Relaxed structures: HfIn2

The outermost plane of In on both faces of a (001) film of HfIn2 was replaced by Al, Zn or Ga. The film has 12 atoms in its cell. They relaxed, at the in-plane lattice that an earlier step gave it.

A (001) film of HfIn2, about 13 Å thick, relaxed in PBEsol:
12
Lattice="4.3556 0 0 0 4.3556 0 0 0 24.4121" pbc="T T F"
In 2.178 0 6.305
Hf 0 2.178 6.835
In 2.178 2.178 8.83
In 0 0 8.85
Hf 0 2.178 10.996
In 2.178 0 11.175
In 0 0 13.237
Hf 2.178 2.178 13.416
In 2.178 0 15.562
In 0 2.178 15.583
Hf 2.178 2.178 17.577
In 0 0 18.107

A (001) film of HfIn2, about 13 Å thick, with Al for the outermost In, relaxed in PBEsol:
12
Lattice="4.3556 0 0 0 4.3556 0 0 0 24.8025" pbc="T T F"
Al 2.178 0 6.713
Hf 0 2.178 7.035
In 0 0 9.034
In 2.178 2.178 9.017
Hf 0 2.178 11.181
In 2.178 0 11.376
In 0 0 13.426
Hf 2.178 2.178 13.622
In 2.178 0 15.769
In 0 2.178 15.785
Hf 2.178 2.178 17.767
Al 0 0 18.09

A (001) film of HfIn2, about 13 Å thick, with Zn for the outermost In, relaxed in PBEsol:
12
Lattice="4.3556 0 0 0 4.3556 0 0 0 24.8025" pbc="T T F"
Zn 2.178 0 6.846
Hf 0 2.178 7.052
In 0 0 9.013
In 2.178 2.178 8.998
Hf 0 2.178 11.167
In 2.178 0 11.379
In 0 0 13.423
Hf 2.178 2.178 13.635
In 2.178 0 15.79
In 0 2.178 15.805
Hf 2.178 2.178 17.75
Zn 0 0 17.957

A (001) film of HfIn2, about 13 Å thick, with Ga for the outermost In, relaxed in PBEsol:
12
Lattice="4.3556 0 0 0 4.3556 0 0 0 24.8025" pbc="T T F"
Ga 2.178 0 6.679
Hf 0 2.178 7.039
In 0 0 9.033
In 2.178 2.178 9.016
Hf 0 2.178 11.183
In 2.178 0 11.374
In 0 0 13.429
Hf 2.178 2.178 13.62
In 2.178 0 15.769
In 0 2.178 15.786
Hf 2.178 2.178 17.763
Ga 0 0 18.123
